Relaxed structures: Mo4S5Se3

One point defect at a time was put into Mo4S5Se3: Se-on-S antisite (site 1 of 5); Se vacancy (site 3 of 3); Mo vacancy (site 4 of 4). The perfect cell has 36 atoms. Its lattice was held, and the atoms relaxed.

Mo4S5Se3 (P3m1), relaxed in r2SCAN+D3(BJ) (VASP):
{"group": "P3m1", "cell": {"a": 3.219, "c": 25.162}, "sites": [["Mo", "1a", 0, 0, 0.3758], ["Mo", "1a", 0, 0, 0.8705], ["Mo", "1c", "2/3", "1/3", 0.1226], ["Mo", "1c", "2/3", "1/3", 0.6287], ["S", "1a", 0, 0, 0.062], ["S", "1a", 0, 0, 0.6894], ["S", "1c", "2/3", "1/3", 0.3146], ["S", "1c", "2/3", "1/3", 0.437], ["S", "1c", "2/3", "1/3", 0.8099], ["Se", "1a", 0, 0, 0.1901], ["Se", "1a", 0, 0, 0.5613], ["Se", "1c", "2/3", "1/3", 0.938]]}

A neutral Se-on-S antisite (site 1 of 5) in Mo4S5Se3 (P3m1), 36-atom cell, relaxed in r2SCAN+D3(BJ) (VASP) (doubtful: the result may have an error that comes from the set-up or the analysis):
{"group": "P31m", "cell": {"a": 5.575, "c": 25.162}, "sites": [["Mo", "1a", 0, 0, 0.1282], ["Mo", "1a", 0, 0, 0.6249], ["Mo", "2b", "1/3", "2/3", 0.1281], ["Mo", "2b", "1/3", "2/3", 0.6249], ["Mo", "3c", 0, 0.6628, 0.3732], ["Mo", "3c", 0, 0.6667, 0.8769], ["S", "1a", 0, 0, 0.9375], ["S", "2b", "1/3", "2/3", 0.3126], ["S", "2b", "1/3", "2/3", 0.9375], ["S", "3c", 0, 0.6661, 0.1887], ["S", "3c", 0, 0.6666, 0.686], ["S", "3c", 0, 0.6668, 0.5637], ["Se", "1a", 0, 0, 0.3063], ["Se", "1a", 0, 0, 0.4395], ["Se", "1a", 0, 0, 0.8094], ["Se", "2b", "1/3", "2/3", 0.441], ["Se", "2b", "1/3", "2/3", 0.8094], ["Se", "3c", 0, 0.6668, 0.0607]]}

A neutral Se-on-S antisite (site 1 of 5) in Mo4S5Se3 (P3m1), 36-atom cell, relaxed in rev-vdW-DF2 (VASP) (doubtful: the result may have an error that comes from the set-up or the analysis):
{"group": "P31m", "cell": {"a": 5.571, "c": 25.195}, "sites": [["Mo", "1a", 0, 0, 0.3751], ["Mo", "1a", 0, 0, 0.8717], ["Mo", "2b", "1/3", "2/3", 0.3752], ["Mo", "2b", "1/3", "2/3", 0.8718], ["Mo", "3c", 0, 0.3333, 0.1231], ["Mo", "3c", 0, 0.3371, 0.6267], ["S", "1a", 0, 0, 0.062], ["S", "2b", "1/3", "2/3", 0.062], ["S", "2b", "1/3", "2/3", 0.6879], ["S", "3c", 0, 0.3332, 0.4368], ["S", "3c", 0, 0.3334, 0.3135], ["S", "3c", 0, 0.334, 0.8107], ["Se", "1a", 0, 0, 0.1913], ["Se", "1a", 0, 0, 0.5597], ["Se", "1a", 0, 0, 0.6944], ["Se", "2b", "1/3", "2/3", 0.1913], ["Se", "2b", "1/3", "2/3", 0.5582], ["Se", "3c", 0, 0.3332, 0.94]]}

A neutral Se vacancy (site 3 of 3) in Mo4S5Se3 (P3m1), 36-atom cell, relaxed in r2SCAN+D3(BJ) (VASP) (doubtful: the result may have an error that comes from the set-up or the analysis):
{"group": "P31m", "cell": {"a": 5.575, "c": 25.162}, "sites": [["Mo", "1a", 0, 0, 0.1297], ["Mo", "1a", 0, 0, 0.6248], ["Mo", "2b", "1/3", "2/3", 0.1296], ["Mo", "2b", "1/3", "2/3", 0.6249], ["Mo", "3c", 0, 0.6667, 0.3714], ["Mo", "3c", 0, 0.6713, 0.8766], ["S", "1a", 0, 0, 0.3108], ["S", "1a", 0, 0, 0.9363], ["S", "2b", "1/3", "2/3", 0.3108], ["S", "2b", "1/3", "2/3", 0.937], ["S", "3c", 0, 0.6666, 0.5637], ["S", "3c", 0, 0.6666, 0.1902], ["S", "3c", 0, 0.6671, 0.686], ["Se", "1a", 0, 0, 0.4389], ["Se", "2b", "1/3", "2/3", 0.4389], ["Se", "2b", "1/3", "2/3", 0.8089], ["Se", "3c", 0, 0.6668, 0.0621]]}

A neutral Se vacancy (site 3 of 3) in Mo4S5Se3 (P3m1), 36-atom cell, relaxed in rev-vdW-DF2 (VASP) (doubtful: the result may have an error that comes from the set-up or the analysis):
{"group": "P31m", "cell": {"a": 5.571, "c": 25.195}, "sites": [["Mo", "1a", 0, 0, 0.3754], ["Mo", "1a", 0, 0, 0.8703], ["Mo", "2b", "1/3", "2/3", 0.3753], ["Mo", "2b", "1/3", "2/3", 0.8703], ["Mo", "3c", 0, 0.3291, 0.123], ["Mo", "3c", 0, "1/3", 0.6287], ["S", "1a", 0, 0, 0.0627], ["S", "1a", 0, 0, 0.6898], ["S", "2b", "1/3", "2/3", 0.0622], ["S", "2b", "1/3", "2/3", 0.6898], ["S", "3c", 0, 0.3329, 0.3137], ["S", "3c", 0, 0.3334, 0.8093], ["S", "3c", 0, 0.3334, 0.437], ["Se", "1a", 0, 0, 0.5605], ["Se", "2b", "1/3", "2/3", 0.1915], ["Se", "2b", "1/3", "2/3", 0.5605], ["Se", "3c", 0, 0.3332, 0.9386]]}

A neutral Mo vacancy (site 4 of 4) in Mo4S5Se3 (P3m1), 36-atom cell, relaxed in r2SCAN+D3(BJ) (VASP):
{"group": "P31m", "cell": {"a": 5.575, "c": 25.162}, "sites": [["Mo", "1a", 0, 0, 0.3695], ["Mo", "2b", "1/3", "2/3", 0.3695], ["Mo", "2b", "1/3", "2/3", 0.8836], ["Mo", "3c", 0, 0.3336, 0.6237], ["Mo", "3c", 0, 0.3336, 0.1286], ["S", "1a", 0, 0, 0.189], ["S", "1a", 0, 0, 0.5626], ["S", "1a", 0, 0, 0.685], ["S", "2b", "1/3", "2/3", 0.1891], ["S", "2b", "1/3", "2/3", 0.5625], ["S", "2b", "1/3", "2/3", 0.6849], ["S", "3c", 0, 0.3333, 0.309], ["S", "3c", 0, 0.3426, 0.94], ["Se", "1a", 0, 0, 0.0611], ["Se", "2b", "1/3", "2/3", 0.061], ["Se", "3c", 0, 0.3333, 0.437], ["Se", "3c", 0, 0.3336, 0.8133]]}

A neutral Mo vacancy (site 4 of 4) in Mo4S5Se3 (P3m1), 36-atom cell, relaxed in rev-vdW-DF2 (VASP):
{"group": "P31m", "cell": {"a": 5.571, "c": 25.195}, "sites": [["Mo", "1a", 0, 0, 0.6307], ["Mo", "2b", "1/3", "2/3", 0.1161], ["Mo", "2b", "1/3", "2/3", 0.6307], ["Mo", "3c", 0, 0.6663, 0.8719], ["Mo", "3c", 0, 0.6664, 0.3759], ["S", "1a", 0, 0, 0.3141], ["S", "1a", 0, 0, 0.4375], ["S", "1a", 0, 0, 0.8109], ["S", "2b", "1/3", "2/3", 0.3142], ["S", "2b", "1/3", "2/3", 0.4376], ["S", "2b", "1/3", "2/3", 0.8108], ["S", "3c", 0, 0.661, 0.0594], ["S", "3c", 0, 0.6667, 0.6917], ["Se", "1a", 0, 0, 0.94], ["Se", "2b", "1/3", "2/3", 0.9403], ["Se", "3c", 0, 0.6667, 0.5624], ["Se", "3c", 0, 0.671, 0.1869]]}
